Relaxed structures: Hg3Cd3STe5

Hydrostatic pressure was applied to Hg3Cd3STe5. The atoms and the lattice relaxed at each pressure.

Hg3Cd3STe5 (Pmmm), unstable to distortion according to a learned potential, relaxed in r2SCAN:
{"group": "Pmmm", "cell": {"a": 4.182, "b": 6.079, "c": 12.717}, "sites": [["Cd", "1f", 0.5, 0.5, 0], ["Cd", "2t", 0.5, 0.5, 0.3582], ["Hg", "1c", 0, 0, 0.5], ["Hg", "2q", 0, 0, 0.1677], ["S", "1g", 0, 0.5, 0.5], ["Te", "1b", 0.5, 0, 0], ["Te", "2r", 0, 0.5, 0.175], ["Te", "2s", 0.5, 0, 0.341]]}

Hg3Cd3STe5 (Pmmm), at 1.5 GPa, relaxed in r2SCAN:
{"group": "Pmmm", "cell": {"a": 4.152, "b": 6.019, "c": 12.613}, "sites": [["Cd", "1f", 0.5, 0.5, 0], ["Cd", "2t", 0.5, 0.5, 0.3578], ["Hg", "1c", 0, 0, 0.5], ["Hg", "2q", 0, 0, 0.1677], ["S", "1g", 0, 0.5, 0.5], ["Te", "1b", 0.5, 0, 0], ["Te", "2r", 0, 0.5, 0.175], ["Te", "2s", 0.5, 0, 0.3404]]}

Hg3Cd3STe5 (Pmmm), at 1.5 GPa, relaxed in PBE:
{"group": "Pmmm", "cell": {"a": 4.175, "b": 6.06, "c": 12.718}, "sites": [["Cd", "1f", 0.5, 0.5, 0], ["Cd", "2t", 0.5, 0.5, 0.3581], ["Hg", "1c", 0, 0, 0.5], ["Hg", "2q", 0, 0, 0.1678], ["S", "1g", 0, 0.5, 0.5], ["Te", "1b", 0.5, 0, 0], ["Te", "2r", 0, 0.5, 0.1748], ["Te", "2s", 0.5, 0, 0.3401]]}

Hg3Cd3STe5 (Pmmm), at 3 GPa, relaxed in r2SCAN:
{"group": "Pmmm", "cell": {"a": 4.125, "b": 5.968, "c": 12.521}, "sites": [["Cd", "1f", 0.5, 0.5, 0], ["Cd", "2t", 0.5, 0.5, 0.3574], ["Hg", "1c", 0, 0, 0.5], ["Hg", "2q", 0, 0, 0.1678], ["S", "1g", 0, 0.5, 0.5], ["Te", "1b", 0.5, 0, 0], ["Te", "2r", 0, 0.5, 0.1751], ["Te", "2s", 0.5, 0, 0.34]]}

Hg3Cd3STe5 (Pmmm), at 3 GPa, relaxed in PBE:
{"group": "Pmmm", "cell": {"a": 4.144, "b": 6.003, "c": 12.616}, "sites": [["Cd", "1f", 0.5, 0.5, 0], ["Cd", "2t", 0.5, 0.5, 0.3577], ["Hg", "1c", 0, 0, 0.5], ["Hg", "2q", 0, 0, 0.1678], ["S", "1g", 0, 0.5, 0.5], ["Te", "1b", 0.5, 0, 0], ["Te", "2r", 0, 0.5, 0.175], ["Te", "2s", 0.5, 0, 0.3396]]}

Hg3Cd3STe5 (Pmmm), at 6 GPa, relaxed in r2SCAN:
{"group": "Pmmm", "cell": {"a": 4.077, "b": 5.883, "c": 12.366}, "sites": [["Cd", "1f", 0.5, 0.5, 0], ["Cd", "2t", 0.5, 0.5, 0.357], ["Hg", "1c", 0, 0, 0.5], ["Hg", "2q", 0, 0, 0.1678], ["S", "1g", 0, 0.5, 0.5], ["Te", "1b", 0.5, 0, 0], ["Te", "2r", 0, 0.5, 0.1753], ["Te", "2s", 0.5, 0, 0.3393]]}

Hg3Cd3STe5 (Pmmm), at 6 GPa, relaxed in PBE:
{"group": "Pmmm", "cell": {"a": 4.091, "b": 5.91, "c": 12.438}, "sites": [["Cd", "1f", 0.5, 0.5, 0], ["Cd", "2t", 0.5, 0.5, 0.3571], ["Hg", "1c", 0, 0, 0.5], ["Hg", "2q", 0, 0, 0.1678], ["S", "1g", 0, 0.5, 0.5], ["Te", "1b", 0.5, 0, 0], ["Te", "2r", 0, 0.5, 0.1752], ["Te", "2s", 0.5, 0, 0.3389]]}
